Relaxed structures: ZnCd2Hg3S3Te3

Films of ZnCd2Hg3S3Te3 with (010) faces were cut to different thicknesses. Each has the bulk's composition, and bare surfaces. Indices refer to the conventional cell of the ordered crystal (Cm). On the hexagonal axes of the simpler crystal in which Zn and Cd aren't told apart, (010) is of the type {11-20}. The in-plane lattice was held at the bulk's, and all atoms relaxed.

The (010) surface of ZnCd2Hg3S3Te3 (Cm), 6.5 Å film, relaxed in r2SCAN:
12
Lattice="7.5104 -0.0039 0 -2.5293 7.1339 0 0 0 17.3591" pbc="T T F"
Te 2.364 6.341 6.323
S 0.052 2.606 6.451
Cd 2.242 3.657 6.877
Hg 7.368 0.158 7.05
Te 3.956 2.467 8.68
Hg -0.857 3.478 8.68
S -1.007 6.166 8.68
Zn 1.233 6.928 8.68
Hg 7.368 0.158 10.309
Cd 2.242 3.657 10.483
S 0.052 2.606 10.908
Te 2.364 6.341 11.036

The (010) surface of ZnCd2Hg3S3Te3 (Cm), 6.5 Å film, relaxed in PBEsol:
12
Lattice="7.4513 0.0002 0 -2.5056 7.0609 0 0 0 17.3591" pbc="T T F"
Te 2.355 6.282 6.337
S 0.044 2.584 6.466
Cd 2.216 3.623 6.911
Hg 7.32 0.167 7.076
Te 3.931 2.432 8.68
Hg -0.862 3.453 8.68
S -0.994 6.093 8.68
Zn 1.242 6.84 8.68
Hg 7.32 0.167 10.283
Cd 2.216 3.623 10.448
S 0.044 2.584 10.894
Te 2.355 6.282 11.022

The (010) surface of ZnCd2Hg3S3Te3 (Cm), 13.0 Å film, relaxed in r2SCAN:
24
Lattice="7.5104 -0.0039 0 -2.5293 7.1339 0 0 0 23.8544" pbc="T T F"
Te 2.41 6.365 6.158
S 0.021 2.565 6.504
Cd 2.143 3.744 6.947
Hg 7.314 0.123 7.246
Hg -1.09 3.696 8.445
Zn 1.144 7.01 8.371
Te 3.857 2.499 8.7
S -1.028 6.241 8.801
Te 2.507 6.201 10.558
S 0.044 2.636 10.787
Cd 2.445 3.416 10.975
Hg 0.099 0.073 11.094
Hg -1.166 3.64 12.76
Cd 1.181 6.983 12.879
S -1.221 6.203 13.068
Te 3.772 2.634 13.296
S 0.237 2.674 15.054
Te 2.592 6.066 15.154
Hg 0.175 0.129 15.409
Zn 2.408 3.443 15.483
Hg 6.05 3.69 16.608
Cd 3.408 0.177 16.907
S -1.244 6.132 17.35
Te 3.675 2.798 17.696

The (010) surface of ZnCd2Hg3S3Te3 (Cm), 13.0 Å film, relaxed in PBEsol:
24
Lattice="7.4513 0.0002 0 -2.5056 7.0609 0 0 0 23.8544" pbc="T T F"
Te 2.388 6.314 6.201
S 0.001 2.564 6.571
Cd 2.117 3.723 7.006
Hg 7.256 0.149 7.272
Zn 1.134 6.938 8.409
Hg -1.051 3.584 8.603
Te 3.817 2.479 8.738
S -1.029 6.158 8.809
Te 2.487 6.162 10.571
S 0.043 2.613 10.844
Hg 0.146 0.04 10.975
Cd 2.425 3.407 10.98
Hg -1.107 3.571 12.88
Cd 1.172 6.937 12.874
S -1.209 6.144 13.011
Te 3.74 2.631 13.283
S 0.224 2.627 15.045
Te 2.564 6.009 15.116
Hg 0.202 0.054 15.252
Zn 2.386 3.408 15.446
Hg 6.003 3.679 16.582
Cd 3.369 0.193 16.848
S -1.252 6.095 17.283
Te 3.64 2.783 17.653

The (010) surface of ZnCd2Hg3S3Te3 (Cm), 19.5 Å film, relaxed in r2SCAN:
36
Lattice="7.5104 -0.0039 0 -2.5293 7.1339 0 0 0 30.3496" pbc="T T F"
Te 2.366 6.402 6.12
S -0.045 2.58 6.521
Cd 2.083 3.774 6.843
Hg 7.281 0.118 7.218
Zn 1.111 7.037 8.353
Te 3.82 2.53 8.571
Hg -1.066 3.633 8.574
S -1.055 6.24 8.774
Te 2.471 6.257 10.543
Cd 2.407 3.462 10.8
S 0.01 2.66 10.855
Hg 0.108 0.063 10.985
Cd 1.171 7.039 12.9
Hg -1.067 3.567 13.027
S -1.22 6.206 13.022
Te 3.768 2.691 13.099
Hg 0.163 0.053 15.175
S 0.196 2.689 15.175
Zn 2.382 3.477 15.175
Te 2.532 6.105 15.175
Te 3.768 2.691 17.25
Hg -1.067 3.567 17.323
S -1.22 6.206 17.327
Cd 1.171 7.039 17.449
Hg 0.108 0.063 19.365
S 0.01 2.66 19.494
Cd 2.407 3.462 19.55
Te 2.471 6.257 19.806
S -1.055 6.24 21.575
Te 3.82 2.53 21.779
Hg -1.066 3.633 21.776
Zn 1.111 7.037 21.996
Hg 7.281 0.118 23.132
Cd 2.083 3.774 23.507
S -0.045 2.58 23.829
Te 2.366 6.402 24.229

The (010) surface of ZnCd2Hg3S3Te3 (Cm), 19.5 Å film, relaxed in PBEsol:
36
Lattice="7.4513 0.0002 0 -2.5056 7.0609 0 0 0 30.3496" pbc="T T F"
Te 2.357 6.338 6.203
S -0.056 2.562 6.603
Cd 2.061 3.737 6.939
Hg 7.231 0.136 7.295
Zn 1.108 6.952 8.423
Te 3.79 2.499 8.644
Hg -1.051 3.564 8.681
S -1.049 6.158 8.836
Te 2.46 6.205 10.592
Cd 2.384 3.439 10.843
S 0.01 2.629 10.909
Hg 0.137 0.05 10.984
Cd 1.164 6.976 12.924
S -1.209 6.149 13.04
Te 3.738 2.674 13.12
Hg -1.06 3.55 13.058
Hg 0.17 0.053 15.175
S 0.181 2.66 15.175
Zn 2.351 3.45 15.175
Te 2.517 6.055 15.175
Te 3.738 2.674 17.23
Hg -1.06 3.55 17.291
S -1.209 6.149 17.31
Cd 1.164 6.976 17.425
Hg 0.137 0.05 19.366
S 0.01 2.629 19.44
Cd 2.384 3.439 19.507
Te 2.46 6.205 19.757
S -1.049 6.158 21.514
Te 3.79 2.499 21.706
Hg -1.051 3.564 21.669
Zn 1.108 6.952 21.927
Hg 7.231 0.136 23.054
Cd 2.061 3.737 23.411
S -0.056 2.562 23.747
Te 2.357 6.338 24.146
